Crystal record: Mg4IrCuIn2 (P-6m2)

Mg4IrCuIn2 was built from Mg4IrNiIn2 (P-6m2) by replacing Ni by Cu.

The geometry is from r2SCAN (our DFT code, 500 eV cutoff) under symmetry constraints. Values from PBEsol (our DFT code) and the machine-learned potential MACE-MPA-0 follow a separate relaxation.

Computing times, on virtual CPUs of a shared AMD EPYC server
Method | k-points | One run
r2SCAN (our DFT code) | 10×10×5 | 82 s on 1 CPU
r2SCAN (VASP) | 10×10×5 | not given
PBEsol (our DFT code) | 10×10×5 | 54 s on 1 CPU
r2SCAN+rVV10 (our DFT code) | 10×10×5 | 96 s on 2 CPUs
HSE06 (our DFT code) | 8×8×4 | 76 s on 6 CPUs
HSE12s (our DFT code) | 8×8×4 | 83 s on 6 CPUs
MACE-MPA-0 | n/a | under 1 s on 1 CPU
One run is the wall time to compute the 8-atom cell from scratch, at fixed geometry with those k-points, plus any analysis of its bands, orbitals and charges, which differs between methods.

The density of states is a broadened average over interpolated bands, and can be 20% or more from the value at the Fermi level itself.

The crystal is hexagonal (P-6m2). Its primitive cell in fractional coordinates:
a, b, c = 4.578, 4.578, 8.522 Å; α, β, γ = 90°, 90°, 120°
Mg 0 0 0.334
Mg 0 0 0.666
Mg 0.3333 0.6667 0.1794
Mg 0.3333 0.6667 0.8206
Cu 0 0 0
In 0.6667 0.3333 0
In 0.6667 0.3333 0.5
Ir 0.3333 0.6667 0.5

Property | Method and value
Formation energy (eV/atom) | r2SCAN gives −0.249, PBEsol gives −0.203, MACE-MPA-0 gives −0.210
Volume per atom (Å³) | r2SCAN gives 19.33, PBEsol gives 19.11, MACE-MPA-0 gives 19.84
Bulk modulus (GPa) | PBEsol gives 76, MACE-MPA-0 gives 66
Density of states at E_F (states/eV per atom) | r2SCAN gives 0.35, PBEsol gives 0.37
Shear modulus (GPa) | PBEsol gives 32, MACE-MPA-0 gives 27
Debye temperature from elasticity (K) | PBEsol gives 280, MACE-MPA-0 gives 259
Highest phonon at Γ (cm⁻¹) | PBEsol gives 291, MACE-MPA-0 gives 287

It has no band gap in r2SCAN. It has none in HSE06 or HSE12s either.

At 0 K, PBEsol finds an imaginary vibration in a supercell of 144 atoms, which may only come from too few k-points.